Crystal record: MgZnSbI (P3m1)

MgZnSbI was modelled from MgZnAsI (P3m1; itself made from ZnSe by substitution) by replacing As by Sb.

Method
We optimised the atoms and lattice with plane-wave PBEsol in VASP, keeping the symmetry. We then ran the hybrid r2SCANh (VASP) on the result. For comparison we relaxed it with the machine-learned potential SevenNet-0 and PBE+D3 (GPAW).

Computing times, on virtual CPUs of a shared server
Method | k-points | One run
PBEsol (VASP) | 8×8×4 | not given
PBE+D3 (GPAW) | 8×8×4 | 50 s on 2 CPUs
r2SCAN+D3(BJ) (GPAW) | 8×8×4 | 87 s on 4 CPUs
r2SCANh (VASP) | 4×4×2 | not given
SevenNet-0 | n/a | under 1 s on 1 CPU
One run is the wall time to compute the 4-atom cell from scratch, at fixed geometry with those k-points, plus any analysis of its bands, orbitals and charges, which differs between methods.

A machine-learned potential finds that this structure, once disturbed, distorts and gains at least 20 meV per atom. Spin-orbit coupling is left out of the properties listed below, though the crystal holds I. The formation energy's elemental references include the I2 molecule.

Properties
Property | PBEsol | r2SCANh | SevenNet-0 | PBE+D3
Band gap (eV) | 0.00 | 0.56 | n/a | 0.00
Formation energy (eV/atom) | −0.252 | n/a | −0.379 | −0.306
Volume per atom (Å³) | 34.01 | n/a | 34.92 | 34.13
Highest TO phonon at Γ (cm⁻¹) | 292 | n/a | 251 | n/a

It has no band gap in PBEsol.

Stability
At 0 K, PBEsol finds it unstable against strain.

Structure
The crystal is trigonal (P3m1). Its primitive cell in JSON:
{"lattice_angstrom": [[4.6948, 0.0, 0.0], [-2.3474, 4.0658, 0.0], [0.0, 0.0, 7.1258]], "species": ["Mg", "Zn", "Sb", "I"], "fractional": [[0.3333, 0.6667, 0.9392], [0.6667, 0.3333, 0.545], [0.6667, 0.3333, 0.8959], [0.3333, 0.6667, 0.3699]]}

Mg has 1 I at 3.07 and 3 Sb at 2.73 Å; Zn has 3 I at 2.98 and 1 Sb at 2.50 Å.